Computed properties of Ge5S2Se2Te (R-3m)

The starting structure is that of GeSe (Fm-3m), with 2/5 of the Se replaced by S and 1/5 of the Se replaced by Te in one ordered arrangement.

Method
VASP relaxed the cell in PBEsol, with PBE PAW potentials (S, Ge_d, Se, Te), a 500 eV cutoff, Gaussian smearing of 0.1 eV. A copy was also relaxed with the machine-learned potential PET-OMat-S.

Computing times, on virtual CPUs of a shared server
Method | k-points | One run
PBEsol (VASP) | 10×10×10 | 3.4 min on 6 CPUs
PET-OMat-S | n/a | under 1 s on 1 CPU
One run is the wall time to compute the 10-atom cell from scratch, at fixed geometry with those k-points, plus any analysis of its bands, orbitals and charges, which differs between methods.

A machine-learned potential finds that this structure, once disturbed, distorts and gains at least 29 meV per atom. The formation energy's elemental references include the S8 molecule.

Structure
The crystal is trigonal (R-3m). Its primitive cell in fractional coordinates:
a, b, c = 3.924, 3.924, 16.116 Å; α, β, γ = 90°, 96.99°, 120°
S 0.605 0.3025 0.9075
S 0.395 0.6975 0.0925
Ge 0 0 0
Ge 0.2104 0.6052 0.8156
Ge 0.4094 0.2047 0.614
Ge 0.5906 0.7953 0.386
Ge 0.7896 0.3948 0.1844
Se 0.8097 0.9048 0.7145
Se 0.1903 0.0952 0.2855
Te 0 0.5 0.5

Properties
Formation energy (eV/atom): PBEsol gives −0.205, PET-OMat-S gives −0.163
Volume per atom (Å³): PBEsol gives 21.27, PET-OMat-S gives 22.46
Bulk modulus (GPa): PET-OMat-S gives 55

It has no band gap in PBEsol.

Stability
At 0 K, PET-OMat-S finds it unstable, with imaginary vibration at the zone centre (down to 122i cm⁻¹).